Relaxed structures: Mn3Ge

In Mn3Ge, one Ge atom in 6 was replaced by Cu or Zn. All runs used one cell of 24 atoms, in which the atoms and the lattice relaxed.

Cu substituting for Ge in Mn3Ge (P63/mmc), 1 in 6, spin-polarized, relaxed in r2SCAN:
{"group": "R32", "cell": {"a": 9.483, "c": 13.223}, "sites": [["Cu", "3b", 0, 0, 0.5], ["Ge", "6c", 0, 0, 0.1664], ["Ge", "9d", 0, 0.3332, 0], ["Mn", "9d", 0, 0.8357, 0], ["Mn", "9e", 0, 0.4986, 0.5], ["Mn", "18f", 0.0012, 0.4975, 0.1673], ["Mn", "18f", 0.0013, 0.836, 0.3337]]}

Cu substituting for Ge in Mn3Ge (P63/mmc), 1 in 6, spin-polarized, relaxed in PBEsol:
{"group": "R32", "cell": {"a": 8.748, "c": 12.246}, "sites": [["Cu", "3b", 0, 0, 0.5], ["Ge", "6c", 0, 0, 0.1667], ["Ge", "9d", 0, 0.3351, 0], ["Mn", "9d", 0, 0.826, 0], ["Mn", "9e", 0, 0.5056, 0.5], ["Mn", "18f", 0.0006, 0.8312, 0.664], ["Mn", "18f", 0.0022, 0.5082, 0.166]]}

Cu substituting for Ge in Mn3Ge (P63/mmc), 1 in 6, spin-polarized, relaxed in HSE06:
{"group": "R32", "cell": {"a": 9.923, "c": 13.891}, "sites": [["Cu", "3b", 0, 0, 0.5], ["Ge", "6c", 0, 0, 0.1685], ["Ge", "9d", 0, 0.3324, 0], ["Mn", "9d", 0, 0.8367, 0], ["Mn", "9e", 0, 0.5005, 0.5], ["Mn", "18f", 0.0021, 0.8357, 0.3361], ["Mn", "18f", 0.0033, 0.4988, 0.167]]}

Zn substituting for Ge in Mn3Ge (P63/mmc), 1 in 6, spin-polarized, relaxed in r2SCAN:
{"group": "R32", "cell": {"a": 9.463, "c": 13.197}, "sites": [["Ge", "6c", 0, 0, 0.1666], ["Ge", "9d", 0, 0.334, 0], ["Mn", "9d", 0, 0.8358, 0], ["Mn", "9e", 0, 0.4978, 0.5], ["Mn", "18f", 0.0002, 0.4976, 0.8332], ["Mn", "18f", 0.0007, 0.8354, 0.6669], ["Zn", "3b", 0, 0, 0.5]]}

Zn substituting for Ge in Mn3Ge (P63/mmc), 1 in 6, spin-polarized, relaxed in PBEsol:
{"group": "R32", "cell": {"a": 8.783, "c": 12.277}, "sites": [["Ge", "6c", 0, 0, 0.3341], ["Ge", "9e", 0, 0.3351, 0.5], ["Mn", "9d", 0, 0.505, 0], ["Mn", "9e", 0, 0.8265, 0.5], ["Mn", "18f", 0.0002, 0.5079, 0.6665], ["Mn", "18f", 0.0009, 0.8297, 0.1664], ["Zn", "3a", 0, 0, 0]]}

Zn substituting for Ge in Mn3Ge (P63/mmc), 1 in 6, spin-polarized, relaxed in HSE06:
{"group": "R32", "cell": {"a": 9.953, "c": 13.871}, "sites": [["Ge", "6c", 0, 0, 0.1682], ["Ge", "9d", 0, 0.3331, 0], ["Mn", "9d", 0, 0.8366, 0], ["Mn", "9e", 0, 0.4998, 0.5], ["Mn", "18f", 0.0004, 0.8335, 0.3345], ["Mn", "18f", 0.0006, 0.4983, 0.1665], ["Zn", "3b", 0, 0, 0.5]]}
